Relaxed structures: Co3NiSi8

In Co3NiSi8, every Co atom was replaced by Ti or Ru. Each began in the structure of Co3NiSi8, and the atoms and the lattice relaxed within its symmetry.

Co3NiSi8 (Pm-3m), relaxed in vdW-DF-C09 (SIESTA):
{"group": "Pm-3m", "cell": {"a": 5.359}, "sites": [["Co", "3c", 0, 0.5, 0.5], ["Ni", "1a", 0, 0, 0], ["Si", "8g", 0.2519, 0.2519, 0.2519]]}

Ti3NiSi8 (Pm-3m), unstable to distortion according to a learned potential, relaxed in LAK (VASP):
{"group": "Pm-3m", "cell": {"a": 5.859}, "sites": [["Ni", "1a", 0, 0, 0], ["Si", "8g", 0.2212, 0.2212, 0.2212], ["Ti", "3c", 0, 0.5, 0.5]]}

Ti3NiSi8 (Pm-3m), unstable to distortion according to a learned potential, relaxed in vdW-DF-C09 (SIESTA):
{"group": "Pm-3m", "cell": {"a": 5.833}, "sites": [["Ni", "1a", 0, 0, 0], ["Si", "8g", 0.2242, 0.2242, 0.2242], ["Ti", "3c", 0, 0.5, 0.5]]}

NiRu3Si8 (Pm-3m), relaxed in LDA (GPAW):
{"group": "Pm-3m", "cell": {"a": 5.536}, "sites": [["Ni", "1a", 0, 0, 0], ["Ru", "3c", 0, 0.5, 0.5], ["Si", "8g", 0.2391, 0.2391, 0.2391]]}

NiRu3Si8 (Pm-3m), relaxed in LAK (VASP):
{"group": "Pm-3m", "cell": {"a": 5.595}, "sites": [["Ni", "1a", 0, 0, 0], ["Ru", "3c", 0, 0.5, 0.5], ["Si", "8g", 0.2378, 0.2378, 0.2378]]}

NiRu3Si8 (Pm-3m), relaxed in vdW-DF-C09 (SIESTA):
{"group": "Pm-3m", "cell": {"a": 5.615}, "sites": [["Ni", "1a", 0, 0, 0], ["Ru", "3c", 0, 0.5, 0.5], ["Si", "8g", 0.2391, 0.2391, 0.2391]]}

Ti3NiSi8 (Pm-3m), held on the lattice of Co3NiSi8, relaxed in LDA (GPAW):
{"group": "Pm-3m", "cell": {"a": 5.295}, "sites": [["Ni", "1a", 0, 0, 0], ["Si", "8g", 0.2306, 0.2306, 0.2306], ["Ti", "3c", 0, 0.5, 0.5]]}

Ti3NiSi8 (Pm-3m), held on the lattice of Co3NiSi8, relaxed in PBEsol (VASP):
{"group": "Pm-3m", "cell": {"a": 5.323}, "sites": [["Ni", "1a", 0, 0, 0], ["Si", "8g", 0.2305, 0.2305, 0.2305], ["Ti", "3c", 0, 0.5, 0.5]]}

Ti3NiSi8 (Pm-3m), held on the lattice of Co3NiSi8, relaxed in LAK (VASP):
{"group": "Pm-3m", "cell": {"a": 5.353}, "sites": [["Ni", "1a", 0, 0, 0], ["Si", "8g", 0.2287, 0.2287, 0.2287], ["Ti", "3c", 0, 0.5, 0.5]]}

Ti3NiSi8 (Pm-3m), held on the lattice of Co3NiSi8, relaxed in vdW-DF-C09 (SIESTA):
{"group": "Pm-3m", "cell": {"a": 5.359}, "sites": [["Ni", "1a", 0, 0, 0], ["Si", "8g", 0.2306, 0.2306, 0.2306], ["Ti", "3c", 0, 0.5, 0.5]]}
